Trigonal GeY3SbS7 from first principles

GeY3SbS7 was modelled from GeBi3SbTe7 (P3m1; itself made from GeBi4Te7 by substitution) by replacing Te by S, then replacing Bi by Y.

Method
The geometry is from rVV10 (420 eV cutoff) under symmetry constraints. Single-point runs followed with the hybrid HSE06.

Computing times, on virtual CPUs of a shared Intel Xeon (Granite Rapids) server
Method | k-points | One run
rVV10 | 7×7×1 | 62 s on 1 CPU
HSE06 | 4×4×1 | 3.5 min on 1 CPU
One run is the wall time to compute the 12-atom cell from scratch, at fixed geometry with those k-points, plus any analysis of its bands, orbitals and charges, which differs between methods.

The HSE06 k-mesh misses a band edge, which was reached by a step of 0.09 eV along the rVV10 bands. The formation energy's elemental references include the S8 molecule. In rVV10, the valence edge lies off the points of symmetry and was only roughly located, which at times puts the hole mass 10% or more off. The geometry comes from the rVV10 functional, which tends to make lattice constants too large, by up to about 3%.

Structure
data_GeY3SbS7
_symmetry_space_group_name_H-M 'P3m1'
_symmetry_Int_Tables_number 156
_cell_length_a 4.003
_cell_length_b 4.003
_cell_length_c 21.505
_cell_angle_alpha 90
_cell_angle_beta 90
_cell_angle_gamma 120
loop_
_atom_site_label
_atom_site_fract_x
_atom_site_fract_y
_atom_site_fract_z
Ge1 0 0 0.0003
Sb1 0.3333 0.6667 0.5857
S1 0.6667 0.3333 0.9256
S2 0 0 0.4967
S3 0 0 0.7832
S4 0 0 0.2155
S5 0.3333 0.6667 0.0726
S6 0.3333 0.6667 0.3552
S7 0.6667 0.3333 0.6503
Y1 0.3333 0.6667 0.8424
Y2 0.6667 0.3333 0.4144
Y3 0.6667 0.3333 0.158

Properties
Band gap (eV): rVV10 gives 1.09, HSE06 gives 1.66
Formation energy (eV/atom): rVV10 gives −1.490
Volume per atom (Å³): rVV10 gives 24.87
Harmonic-mean electron mass (m_e): rVV10 gives 0.390
Harmonic-mean hole mass (m_e): rVV10 gives 1.17

In rVV10 the gap is indirect; the valence edge is mainly S p; the conduction edge is mainly Ge p.